Ca2HgO3 (P-3m1)

Ca2HgO3 was built from Ca2MgO3 (P-3m1) by replacing Mg by Hg.

We optimised the atoms and lattice with plane-wave PBEsol in VASP, keeping the symmetry. We then ran G0W0@r2SCAN (VASP) on the result. For comparison we relaxed it with the machine-learned potential MACE-MPA-0 and r2SCAN (VASP).

Computing times, on virtual CPUs of a shared Intel Xeon server
Method | k-points | One run
PBEsol (VASP) | 9×9×3 | 35 s on 1 CPU
r2SCAN (VASP) | 9×9×3 | 3.4 min on 1 CPU
mBEEF (VASP) | 9×9×3 | 3.8 min on 1 CPU
DD-PBE0 (VASP) | 5×5×2 | 2.2 min on 4 CPUs
HSE06 (VASP) | 5×5×2 | 1.8 min on 12 CPUs
G0W0@r2SCAN (VASP) | 6×6×2 | 17 min on 16 CPUs
evGW0@r2SCAN (VASP) | 5×5×2 | 15 min on 16 CPUs
RPA@r2SCAN (VASP) | n/a | 30 min on 8 CPUs
G0W0+BSE (VASP) | 9×9×3 | 13 min on 16 CPUs
MACE-MPA-0 | n/a | under 1 s on 1 CPU
One run is the wall time to compute the 6-atom cell from scratch, at fixed geometry with those k-points, plus any analysis of its bands, orbitals and charges, which differs between methods. One run of DD-PBE0 (VASP) leaves out the run for its permittivity. Semilocal runs correct the energies, forces and stresses of HSE06 (VASP) for a coarse k-mesh, and a single run's time leaves them out. The time of a method with +BSE in its name includes its semilocal bands and screening, but not the run whose gap it borrows. The RPA's time for a cell covers about twenty starts of its program, on the primitive cell and several k-meshes, which count as one run.

A machine-learned potential finds that this structure, once disturbed, distorts and gains at least 108 meV per atom. The G0W0@r2SCAN gap is rough, as its basis and k-mesh aren't fully converged. Spin-orbit coupling is left out of the properties listed below, though the crystal holds Hg.

Trigonal, P-3m1 (No. 164), with a = 3.431 Å, c = 8.130 Å
O 1b (0, 0, 1/2), 2d (2/3, 1/3, 0.176)
Hg 1a (0, 0, 0)
Ca 2d (1/3, 2/3, 0.332)

Ca has 6 O at 2.35 to 2.41 Å; Hg has 6 O at 2.45 Å.

Band gap (eV): PBEsol gives 1.26, G0W0@r2SCAN gives 2.66, r2SCAN gives 1.61
Formation energy (eV/atom): PBEsol gives −2.140, MACE-MPA-0 gives −2.167, r2SCAN gives −2.260
Volume per atom (Å³): PBEsol gives 13.81, MACE-MPA-0 gives 14.46, r2SCAN gives 14.08
Mean static permittivity: PBEsol gives 21.0
Harmonic-mean electron mass (m_e): PBEsol gives 0.350, r2SCAN gives 0.400
Mean electronic permittivity: PBEsol gives 5.34

In PBEsol the gap is indirect; the valence edge is mainly O p; the conduction edge is mainly O p and Hg s. The self-consistent evGW0@r2SCAN in the program VASP gives a band gap of 2.80 eV. Excitons were added by the Bethe-Salpeter equation (G0W0+BSE, in VASP), on r2SCAN bands moved rigidly to the gap of G0W0@r2SCAN. In tests, such excitons' binding energies lay 10 to 90% above those of published calculations. The ions are held still. In a polar crystal their screening weakens the real binding, at times severalfold if it is well under 1 eV. In G0W0+BSE, the lowest direct exciton's binding energy is 0.49 eV. The binding energy counts from the smallest direct gap, and that exciton is dark or weak.

At 0 K, PBEsol finds it unstable against strain, though local-orbital PBEsol+D3(BJ) in the program SIESTA finds no imaginary vibration at the zone centre. The RPA's numerical error is about 5 meV per atom in a crystal with a clear gap and 15 in one without, or at times three times that, so it doesn't resolve smaller differences. In RPA@r2SCAN (VASP), at the PBEsol geometry and so with some strain energy, this crystal's formation energy from the elements is −2.260 eV/atom.